Computed properties of PdNb2O6 (C2/m)

PdNb2O6 was derived from CuNb2O6 (C2/m) by replacing Cu by Pd.

How was it computed?
Our DFT code relaxed the cell in HSE06, with our DFT code's soft PAW datasets, plane waves to 420 eV, Gaussian smearing of 0.02 eV. That geometry also served for mBJ (VASP). A copy was also relaxed with r2SCAN (our DFT code) and the machine-learned potential PET-OMat-S.

Computing times, on virtual CPUs of a shared AMD EPYC server
Method | k-points | One run
HSE06 (our DFT code) | 7×7×4 | 68 s on 2 CPUs
HSE06 (VASP) | 4×4×3 | not given
r2SCAN (our DFT code) | 7×7×4 | 40 s on 1 CPU
mBJ (VASP) | 7×7×4 | not given
TASK (VASP) | 7×7×4 | not given
PBE0 (our DFT code) | 4×4×3 | 47 s on 1 CPU
PET-OMat-S | n/a | under 1 s on 1 CPU
PBEsol+DMFT (w2dynamics) | 10×10×6 | not given
One run is the wall time to compute the 9-atom cell from scratch, at fixed geometry with those k-points, plus any analysis of its bands, orbitals and charges, which differs between methods. Semilocal runs correct the energies, forces and stresses of HSE06 (VASP) for a coarse k-mesh, and a single run's time leaves them out. DMFT's k-points and times are for primitive cells, which can have fewer atoms, and one run covers its bands and all the iterations of its loop.

A machine-learned potential finds that this structure, once disturbed, distorts and gains at least 43 meV per atom. A review of the runs doubts the band gap from HSE06 (our DFT code), PBEsol (our DFT code), r2SCAN (our DFT code), mBJ (VASP), TASK (VASP) and PBE0 (our DFT code), as a missing or small moment may come from starting with too little spin, or none.

Where are the atoms?
The crystal is monoclinic, C2/m (No. 12), with a = 9.869 Å, b = 3.821 Å, c = 6.534 Å, β = 112.9°. Its sites are O 4i (0.015, 0, 0.707), 4i (0.303, 0, 0.430), 4i (0.662, 0, 0.098); Pd 2a (0, 0, 0); Nb 4i (0.185, 0, 0.646). Nb has 5 O at 1.76 to 2.15 Å; Pd has 6 O at 1.97 to 2.41 Å.

What does the calculation predict?
Property | Method and value
Band gap (eV) | HSE06 gives 1.96, r2SCAN gives 0.36, mBJ gives 0.89
Formation energy (eV/atom) | HSE06 gives −2.146, r2SCAN gives −2.252
Volume per atom (Å³) | HSE06 gives 12.62, r2SCAN gives 12.57, PET-OMat-S gives 13.09
Highest TO phonon at Γ (cm⁻¹) | PET-OMat-S gives 793

In HSE06 the gap is indirect. PBE0 typically makes a semiconductor's gap 0.5 eV too wide. The hybrid PBE0 in our DFT code disagrees on the band gap, giving 2.73 eV. Dynamical mean-field theory (PBEsol+DMFT in w2dynamics; U = 5.2 eV and J = 0.7 eV on Pd d; a static U of 8 eV on O p) describes the paramagnet at 600 K. Such results depend on U and J, and a gap is typically 0.6 eV off. The paramagnet is an insulator, whose states are 50% Pd d just below the gap and 53% just above. It has a gap of about 1.4 eV and unscreened d moments of up to 1.7 μB.

What is known of its stability?
At 0 K, PBEsol in our DFT code finds it unstable, with imaginary vibration at the zone centre (down to 235i cm⁻¹).